Relaxed structures: Ga5AlP6

In Ga5AlP6, one Al atom in 4 was replaced by Zn or Cd. All runs used one cell of 48 atoms, in which the atoms and the lattice relaxed.

Zn substituting for Al in Ga5AlP6 (P3m1), 1 in 4, spin-polarized, relaxed in PBE:
{"group": "P3m1", "cell": {"a": 7.759, "c": 19.185}, "sites": [["Al", "3d", 0.0034, 0.5017, 0.6683], ["Ga", "1a", 0, 0, 0.3336], ["Ga", "1a", 0, 0, 0.999], ["Ga", "1c", "2/3", "1/3", 0.1666], ["Ga", "1c", "2/3", "1/3", 0.5013], ["Ga", "1c", "2/3", "1/3", 0.8326], ["Ga", "3d", 0.1654, 0.3309, 0.5002], ["Ga", "3d", 0.1666, 0.3332, 0.1665], ["Ga", "3d", 0.1672, 0.3344, 0.8317], ["Ga", "3d", 0.5001, 0.0001, 0.9997], ["Ga", "3d", 0.5001, 0.0003, 0.3334], ["P", "1a", 0, 0, 0.2087], ["P", "1a", 0, 0, 0.5425], ["P", "1a", 0, 0, 0.8748], ["P", "1c", "2/3", "1/3", 0.042], ["P", "1c", "2/3", "1/3", 0.3758], ["P", "1c", "2/3", "1/3", 0.7082], ["P", "3d", 0, 0.5, 0.8755], ["P", "3d", 0.001, 0.5005, 0.5429], ["P", "3d", 0.1657, 0.3314, 0.7086], ["P", "3d", 0.1666, 0.3331, 0.0419], ["P", "3d", 0.1669, 0.3339, 0.3752], ["P", "3d", 0.5001, 0.0001, 0.2086], ["Zn", "1a", 0, 0, 0.6659]]}

Cd substituting for Al in Ga5AlP6 (P3m1), 1 in 4, spin-polarized, relaxed in PBE:
{"group": "P3m1", "cell": {"a": 7.775, "c": 19.295}, "sites": [["Al", "3d", 0.001, 0.5005, 0.667], ["Cd", "1a", 0, 0, 0.6639], ["Ga", "1a", 0, 0, 0.3335], ["Ga", "1a", 0, 0, 0.9993], ["Ga", "1c", "2/3", "1/3", 0.1666], ["Ga", "1c", "2/3", "1/3", 0.5001], ["Ga", "1c", "2/3", "1/3", 0.8335], ["Ga", "3d", 0.1663, 0.3326, 0.1666], ["Ga", "3d", 0.1671, 0.3341, 0.4977], ["Ga", "3d", 0.1686, 0.3372, 0.8345], ["Ga", "3d", 0.5003, 0.0006, 0.3321], ["Ga", "3d", 0.5003, 0.0007, 0.0011], ["P", "1a", 0, 0, 0.209], ["P", "1a", 0, 0, 0.5346], ["P", "1a", 0, 0, 0.8751], ["P", "1c", "2/3", "1/3", 0.043], ["P", "1c", "2/3", "1/3", 0.3751], ["P", "1c", "2/3", "1/3", 0.7089], ["P", "3d", 0.0009, 0.5005, 0.5422], ["P", "3d", 0.1663, 0.3327, 0.0424], ["P", "3d", 0.1678, 0.3355, 0.3736], ["P", "3d", 0.1742, 0.3484, 0.7124], ["P", "3d", 0.5001, 0.0002, 0.2081], ["P", "3d", 0.5008, 0.0015, 0.8775]]}
